Relaxed structures: Pb3Ti2SnO9

Biaxial strain was applied to Pb3Ti2SnO9 in the (100) plane. Positive strain is tensile. The atoms and the rest of the lattice relaxed, so that the only stress is the imposed one.

Pb3Ti2SnO9 (P4mm), -2% biaxial strain in the (100) plane, relaxed in PBEsol (VASP):
{"group": "Pmm2", "cell": {"a": 3.864, "b": 4.009, "c": 12.179}, "sites": [["O", "1b", 0, 0.5, 0.1579], ["O", "1b", 0, 0.5, 0.5148], ["O", "1b", 0, 0.5, 0.8348], ["O", "1c", 0.5, 0, 0.1561], ["O", "1c", 0.5, 0, 0.5077], ["O", "1c", 0.5, 0, 0.8326], ["O", "1d", 0.5, 0.5, 0.3154], ["O", "1d", 0.5, 0.5, 0.6667], ["O", "1d", 0.5, 0.5, 0.9922], ["Pb", "1a", 0, 0, 0.2871], ["Pb", "1a", 0, 0, 0.6439], ["Pb", "1a", 0, 0, 0.9662], ["Sn", "1d", 0.5, 0.5, 0.479], ["Ti", "1d", 0.5, 0.5, 0.1406], ["Ti", "1d", 0.5, 0.5, 0.8147]]}

Pb3Ti2SnO9 (P4mm), -1% biaxial strain in the (100) plane, relaxed in PBEsol (VASP):
{"group": "Pmm2", "cell": {"a": 3.904, "b": 3.976, "c": 12.303}, "sites": [["O", "1b", 0, 0.5, 0.1577], ["O", "1b", 0, 0.5, 0.5142], ["O", "1b", 0, 0.5, 0.8348], ["O", "1c", 0.5, 0, 0.1567], ["O", "1c", 0.5, 0, 0.5108], ["O", "1c", 0.5, 0, 0.8337], ["O", "1d", 0.5, 0.5, 0.3162], ["O", "1d", 0.5, 0.5, 0.6679], ["O", "1d", 0.5, 0.5, 0.9932], ["Pb", "1a", 0, 0, 0.2853], ["Pb", "1a", 0, 0, 0.6429], ["Pb", "1a", 0, 0, 0.9647], ["Sn", "1d", 0.5, 0.5, 0.4781], ["Ti", "1d", 0.5, 0.5, 0.1396], ["Ti", "1d", 0.5, 0.5, 0.814]]}

Pb3Ti2SnO9 (P4mm), +1% biaxial strain in the (100) plane, relaxed in PBEsol (VASP):
{"group": "Pmm2", "cell": {"a": 3.912, "b": 3.983, "c": 12.552}, "sites": [["O", "1b", 0, 0.5, 0.1639], ["O", "1b", 0, 0.5, 0.4838], ["O", "1b", 0, 0.5, 0.8417], ["O", "1c", 0.5, 0, 0.1651], ["O", "1c", 0.5, 0, 0.4871], ["O", "1c", 0.5, 0, 0.8428], ["O", "1d", 0.5, 0.5, 0.005], ["O", "1d", 0.5, 0.5, 0.3293], ["O", "1d", 0.5, 0.5, 0.6823], ["Pb", "1a", 0, 0, 0.0383], ["Pb", "1a", 0, 0, 0.3592], ["Pb", "1a", 0, 0, 0.7181], ["Sn", "1d", 0.5, 0.5, 0.524], ["Ti", "1d", 0.5, 0.5, 0.1871], ["Ti", "1d", 0.5, 0.5, 0.8626]]}

Pb3Ti2SnO9 (P4mm), +2% biaxial strain in the (100) plane, relaxed in PBEsol (VASP):
{"group": "Pmm2", "cell": {"a": 3.882, "b": 4.022, "c": 12.676}, "sites": [["O", "1b", 0, 0.5, 0.1625], ["O", "1b", 0, 0.5, 0.4815], ["O", "1b", 0, 0.5, 0.8409], ["O", "1c", 0.5, 0, 0.1649], ["O", "1c", 0.5, 0, 0.4877], ["O", "1c", 0.5, 0, 0.8431], ["O", "1d", 0.5, 0.5, 0.0041], ["O", "1d", 0.5, 0.5, 0.3277], ["O", "1d", 0.5, 0.5, 0.6815], ["Pb", "1a", 0, 0, 0.0398], ["Pb", "1a", 0, 0, 0.3603], ["Pb", "1a", 0, 0, 0.7198], ["Sn", "1d", 0.5, 0.5, 0.5252], ["Ti", "1d", 0.5, 0.5, 0.1875], ["Ti", "1d", 0.5, 0.5, 0.8637]]}

Pb3Ti2SnO9 (P4mm), +2% biaxial strain in the (100) plane, other dimensions held, relaxed in PBEsol (VASP):
{"group": "Pmm2", "cell": {"a": 3.943, "b": 4.022, "c": 12.676}, "sites": [["O", "1b", 0, 0.5, 0.1632], ["O", "1b", 0, 0.5, 0.4827], ["O", "1b", 0, 0.5, 0.8416], ["O", "1c", 0.5, 0, 0.1643], ["O", "1c", 0.5, 0, 0.4858], ["O", "1c", 0.5, 0, 0.8427], ["O", "1d", 0.5, 0.5, 0.0036], ["O", "1d", 0.5, 0.5, 0.3273], ["O", "1d", 0.5, 0.5, 0.6808], ["Pb", "1a", 0, 0, 0.0409], ["Pb", "1a", 0, 0, 0.3612], ["Pb", "1a", 0, 0, 0.721], ["Sn", "1d", 0.5, 0.5, 0.5244], ["Ti", "1d", 0.5, 0.5, 0.1872], ["Ti", "1d", 0.5, 0.5, 0.8634]]}
